Magnetic moments of Rb2CuCoF6 (C2/m)

The starting structure is that of Rb2CuMnF6 (Fm-3m), with Mn replaced by Co.

Method
VASP relaxed the atoms and the lattice in PBE+U, with PBE PAW potentials (F, Co, Cu, Rb_sv), a 520 eV cutoff, Gaussian smearing of 0.05 eV, U = 3.32 eV on Co d and 5×5×5 k-points along the computed cell's own vectors. r2SCAN was run once at that geometry, with no U, from the same starting spins. The spins are collinear and spin–orbit coupling is left out, so no moment has an orbital part. An atom's moment is the part within a sphere round it, so the atoms' moments needn't add up to the cell's. In a test, such moments on V to Ni lay typically 0.2 to 0.4 μB from measured ordered moments. In a test, a search of spin orders like the one below ended with antiparallel spins for three in four known antiferromagnets, and with parallel ones for seven in eight ferromagnets.

Computing times, on virtual CPUs of a shared server
Method | k-points | Work | Runs | Total CPU time
PBE+U (VASP) | 5×5×5 | 1 cell of 10 atoms, relaxed | 31 | 24 h
r2SCAN (VASP) | 5×5×5 | 1 cell of 10 atoms, fixed geometry | 1 | 16 h
A total includes any relaxation, mostly from another method's geometry, and further runs for band edges, spin states, other properties or references, whose cells and meshes can differ.

The relaxed crystal lies within 0.1 Å of the higher symmetry I4/mmm. In a test of crystals so near a higher symmetry, about one in twenty had stopped over 1 meV per atom short of its minimum. The PBE+U formation energy is against the pure elements, each relaxed by the same method but with no U on Co. It includes the fitted corrections of Wang et al. (2021) that the Materials Project uses: −0.462 eV for each F and −1.638 eV for each Co. In a test on known compounds, such values lay typically 0.05 eV per atom from measured enthalpies, and over 0.18 in one case of ten. It doesn't show whether the crystal is stable against other compounds.

Structure
The crystal is monoclinic, C2/m (No. 12), with a = 10.781 Å, b = 5.790 Å, c = 5.789 Å, β = 122.5°. These and the sites are of the conventional cell, and the computed one has 10 atoms.

Element | Site | Position | Spin moment in PBE+U (μB) | Spin moment in r2SCAN (μB)
F | 8j | 0.0015, 0.2381, 0.7394 | 0.08 | 0.08
F | 4i | 0.7165, 0, 0.2197 | 0.04 | 0.05
Co | 2b | 0, 1/2, 0 | 2.84 | 2.83
Cu | 2c | 0, 0, 1/2 | 0.71 | 0.74
Rb | 4i | 0.2496, 0, 0.2497 | 0.00 | 0.00

Results
Property | Method and value
Net spin moment of the 10-atom cell | PBE+U gives 4.00 μB, r2SCAN gives 4.00 μB
Formation energy | PBE+U gives −2.485 eV/atom
Volume | PBE+U gives 15.24 Å³ per atom

In PBE+U the state given has parallel spins, and a gap at the computed k-points. Its spins started with sizes of 4 μB on Co and 1 μB on Cu. The crystal was first relaxed from a start with parallel spins, and two other patterns of signs were then tried at that geometry. The first state was taken further. The nearest other had antiparallel spins that cancel, and lay 69 meV per atom of Co or Cu above it. An order that wasn't tried may lie lower. The same was done from low starting moments on Co, which ended 116 meV per atom higher, with no moment on Co. While the symmetry was kept, the lowest of these states had partly filled d levels and no gap. So it was relaxed again with no symmetry, which lets the d orbitals fill otherwise. That lowered it by 111 meV per atom, and gave the structure and values here. The orders weren't compared again. Any distortions of under 0.02 Å were then averaged out. The crystal started in the space group Fm-3m and ended in C2/m. That change may belong to this one state at 0 K, and need not be seen in a sample.